Relaxed structures: ScPd14Ag

One point defect at a time was put into ScPd14Ag: Pd vacancy (site 2 of 5); Pd vacancy (site 5 of 5); O interstitial. The perfect cell has 32 atoms. Its lattice was held, and the atoms relaxed.

ScPd14Ag (P4/mmm), relaxed in r2SCAN+D3(BJ):
{"group": "P4/mmm", "cell": {"a": 5.522, "c": 7.841}, "sites": [["Ag", "1c", 0.5, 0.5, 0], ["Pd", "1b", 0, 0, 0.5], ["Pd", "1d", 0.5, 0.5, 0.5], ["Pd", "2e", 0, 0.5, 0.5], ["Pd", "2f", 0, 0.5, 0], ["Pd", "8r", 0.2486, 0.2486, 0.2508], ["Sc", "1a", 0, 0, 0]]}

A neutral Pd vacancy (site 2 of 5) in ScPd14Ag (P4/mmm), 32-atom cell, relaxed in r2SCAN:
{"group": "I4/mmm", "cell": {"a": 7.858, "c": 15.785}, "sites": [["Ag", "4e", 0, 0, 0.2503], ["Pd", "2a", 0, 0, 0], ["Pd", "4c", 0, 0.5, 0], ["Pd", "8f", 0.25, 0.25, 0.25], ["Pd", "8h", 0.2499, 0.2499, 0], ["Pd", "16n", 0, 0.2477, 0.3781], ["Pd", "16n", 0, 0.2527, 0.1244], ["Sc", "4d", 0, 0.5, 0.25]]}

A neutral Pd vacancy (site 2 of 5) in ScPd14Ag (P4/mmm), 32-atom cell, relaxed in PBEsol:
{"group": "I4/mmm", "cell": {"a": 7.787, "c": 15.671}, "sites": [["Ag", "4e", 0, 0, 0.2504], ["Pd", "2a", 0, 0, 0], ["Pd", "4c", 0, 0.5, 0], ["Pd", "8f", 0.25, 0.25, 0.25], ["Pd", "8h", 0.2499, 0.2499, 0.5], ["Pd", "16n", 0, 0.2476, 0.3783], ["Pd", "16n", 0, 0.2522, 0.1241], ["Sc", "4d", 0, 0.5, 0.25]]}

A neutral Pd vacancy (site 2 of 5) in ScPd14Ag (P4/mmm), 32-atom cell, relaxed in r2SCAN+D3(BJ):
{"group": "I4/mmm", "cell": {"a": 7.81, "c": 15.683}, "sites": [["Ag", "4e", 0, 0, 0.2502], ["Pd", "2a", 0, 0, 0], ["Pd", "4c", 0, 0.5, 0], ["Pd", "8f", 0.25, 0.25, 0.25], ["Pd", "8h", 0.2496, 0.2496, 0.5], ["Pd", "16n", 0, 0.2471, 0.3782], ["Pd", "16n", 0, 0.2527, 0.1244], ["Sc", "4d", 0, 0.5, 0.25]]}

A neutral Pd vacancy (site 5 of 5) in ScPd14Ag (P4/mmm), 32-atom cell, relaxed in r2SCAN:
31
Lattice="-5.5564 5.5564 0 -5.5564 -5.5564 0 -5.5564 0 7.8927" pbc="T T T"
Pd -5.56 -2.784 0.009
Pd -8.34 -0.004 0.009
Sc -5.551 0.005 0.003
Pd -2.763 -0.015 0.02
Pd -5.572 2.793 0.02
Ag -2.779 2.777 0.004
Sc -11.069 0.044 0.057
Ag -8.375 2.737 0.051
Pd -6.889 -4.169 1.976
Pd -6.939 -1.383 1.976
Pd -4.192 -1.412 1.981
Pd -9.726 -1.332 1.976
Pd -6.968 1.364 1.981
Pd -4.177 1.379 1.978
Pd -6.942 4.17 1.99
Pd -8.321 -2.765 3.942
Pd -11.085 0.028 3.917
Pd -8.359 0.02 3.922
Pd -5.568 -0.012 3.941
Pd -2.773 -0.003 3.925
Pd -8.369 2.743 3.907
Pd -11.093 2.754 3.922
Pd -5.56 2.783 3.925
Pd -9.73 -4.173 5.9
Pd -12.496 -1.383 5.879
Pd -9.727 -1.381 5.918
Pd -6.934 -1.377 5.936
Pd -12.494 1.385 5.918
Pd -9.731 1.382 5.923
Pd -6.936 1.379 5.912
Pd -9.734 4.177 5.912

A neutral Pd vacancy (site 5 of 5) in ScPd14Ag (P4/mmm), 32-atom cell, relaxed in PBEsol:
31
Lattice="-5.5063 5.5063 0 -5.5063 -5.5063 0 -5.5063 0 7.8355" pbc="T T T"
Pd -5.513 -2.753 0.008
Pd -8.259 -0.007 0.008
Sc -5.499 0.007 -0.001
Pd -2.737 -0.016 0.016
Ag -8.3 2.713 0.048
Pd -5.523 2.77 0.016
Ag -2.756 2.75 0.002
Sc -10.963 0.05 0.063
Pd -6.838 -4.128 1.969
Pd -6.878 -1.371 1.967
Pd -4.15 -1.4 1.972
Pd -9.635 -1.332 1.969
Pd -6.906 1.356 1.972
Pd -4.139 1.367 1.969
Pd -6.881 4.132 1.978
Pd -8.248 -2.742 3.915
Pd -10.986 0.026 3.889
Pd -8.282 0.018 3.894
Pd -5.517 -0.011 3.913
Pd -2.748 -0.005 3.9
Pd -10.995 2.731 3.894
Pd -8.293 2.72 3.879
Pd -5.512 2.759 3.9
Pd -12.385 -1.373 5.833
Pd -9.641 -4.135 5.855
Pd -9.638 -1.371 5.87
Pd -6.872 -1.366 5.886
Pd -12.384 1.375 5.87
Pd -9.64 1.372 5.871
Pd -6.875 1.368 5.865
Pd -9.644 4.138 5.865

A neutral Pd vacancy (site 5 of 5) in ScPd14Ag (P4/mmm), 32-atom cell, relaxed in r2SCAN+D3(BJ):
31
Lattice="-5.5224 5.5224 0 -5.5224 -5.5224 0 -5.5224 0 7.8414" pbc="T T T"
Ag -8.284 -2.761 0.005
Pd -5.523 -2.77 0.01
Pd -8.292 -0.001 0.01
Sc -5.518 0.005 0.004
Pd -2.746 -0.015 0.02
Pd -5.538 2.776 0.02
Sc -10.998 0.047 0.06
Ag -8.325 2.72 0.051
Pd -6.842 -4.143 1.963
Pd -6.897 -1.374 1.962
Pd -4.166 -1.409 1.968
Pd -9.666 -1.32 1.963
Pd -6.932 1.357 1.968
Pd -4.152 1.371 1.964
Pd -6.901 4.144 1.977
Pd -8.27 -2.748 3.914
Pd -11.015 0.029 3.89
Pd -8.31 0.022 3.894
Pd -5.534 -0.012 3.915
Pd -2.756 -0.004 3.898
Pd -11.023 2.735 3.894
Pd -8.32 2.725 3.88
Pd -5.526 2.767 3.898
Pd -12.42 -1.375 5.842
Pd -9.67 -4.147 5.859
Pd -9.667 -1.373 5.88
Pd -6.892 -1.369 5.897
Pd -12.418 1.378 5.88
Pd -9.67 1.374 5.887
Pd -6.894 1.371 5.874
Pd -9.674 4.151 5.874

A neutral O interstitial in ScPd14Ag (P4/mmm), 32-atom cell, relaxed in r2SCAN:
33
Lattice="-5.5564 5.5564 0 -5.5564 -5.5564 0 -5.5564 0 7.8927" pbc="T T T"
O -9.757 0 0.974
Pd -6.984 -1.383 1.938
Pd -6.984 1.383 1.938
Pd -6.995 -4.171 1.965
Pd -4.222 -1.327 1.971
Pd -4.222 1.327 1.971
Pd -6.995 4.171 1.965
Pd -9.781 -1.594 2.1
Pd -9.781 1.594 2.1
Pd -8.368 -2.829 3.948
Pd -11.147 0 3.906
Pd -8.375 0 3.898
Pd -5.612 0 3.935
Pd -2.815 0 3.949
Pd -8.368 2.829 3.948
Pd -5.616 -2.718 3.951
Pd -5.616 2.718 3.951
Pd -12.47 -1.396 5.841
Pd -12.47 1.396 5.841
Pd -9.778 -4.165 5.888
Pd -9.763 -1.379 5.858
Pd -7.016 -1.391 5.862
Pd -9.763 1.379 5.858
Pd -7.016 1.391 5.862
Pd -9.778 4.165 5.888
Pd -13.758 0 7.647
Sc -5.794 0 7.734
Pd -11.149 -2.758 7.862
Ag -8.369 -2.765 7.857
Sc -11.115 0 7.862
Pd -8.425 0 7.862
Pd -11.149 2.758 7.862
Ag -8.369 2.765 7.857

A neutral O interstitial in ScPd14Ag (P4/mmm), 32-atom cell, relaxed in PBEsol:
33
Lattice="-5.5063 5.5063 0 -5.5063 -5.5063 0 -5.5063 0 7.8355" pbc="T T T"
O -9.655 0 0.974
Pd -6.923 -1.372 1.929
Pd -6.923 1.372 1.929
Pd -6.935 -4.132 1.954
Pd -4.184 -1.317 1.958
Pd -4.184 1.317 1.958
Pd -6.935 4.132 1.954
Pd -9.692 -1.579 2.084
Pd -9.692 1.579 2.084
Pd -8.293 -2.799 3.919
Pd -5.567 -2.697 3.921
Pd -11.047 0 3.878
Pd -8.301 0 3.872
Pd -5.561 0 3.905
Pd -2.791 0 3.916
Pd -5.567 2.697 3.921
Pd -8.293 2.799 3.919
Pd -9.687 -4.127 5.841
Pd -12.365 -1.386 5.795
Pd -9.675 -1.37 5.813
Pd -6.952 -1.378 5.819
Pd -12.365 1.386 5.795
Pd -9.675 1.37 5.813
Pd -6.952 1.378 5.819
Pd -9.687 4.127 5.841
Pd -13.632 0 7.596
Sc -5.736 0 7.683
Pd -11.052 -2.733 7.803
Ag -8.295 -2.742 7.801
Sc -11.014 0 7.804
Pd -8.346 0 7.805
Pd -11.052 2.733 7.803
Ag -8.295 2.742 7.801

A neutral O interstitial in ScPd14Ag (P4/mmm), 32-atom cell, relaxed in r2SCAN+D3(BJ):
33
Lattice="-5.5224 5.5224 0 -5.5224 -5.5224 0 -5.5224 0 7.8414" pbc="T T T"
O -9.698 0 0.967
Pd -6.943 -1.375 1.925
Pd -6.943 1.375 1.925
Pd -6.951 -4.146 1.95
Pd -4.196 -1.319 1.958
Pd -4.196 1.319 1.958
Pd -6.951 4.146 1.95
Pd -9.72 -1.586 2.086
Pd -9.72 1.586 2.086
Pd -8.316 -2.812 3.923
Pd -5.582 -2.701 3.925
Pd -11.078 0 3.879
Pd -8.325 0 3.871
Pd -5.577 0 3.91
Pd -2.798 0 3.923
Pd -5.582 2.701 3.925
Pd -8.316 2.812 3.923
Pd -12.394 -1.389 5.804
Pd -9.703 -1.372 5.82
Pd -6.974 -1.383 5.824
Pd -12.394 1.389 5.804
Pd -9.703 1.372 5.82
Pd -6.974 1.383 5.824
Pd -9.717 -4.14 5.853
Pd -9.717 4.14 5.853
Pd -13.67 0 7.6
Sc -5.763 0 7.681
Pd -11.081 -2.742 7.811
Ag -8.318 -2.75 7.807
Sc -11.046 0 7.811
Pd -8.374 0 7.81
Pd -11.081 2.742 7.811
Ag -8.318 2.75 7.807
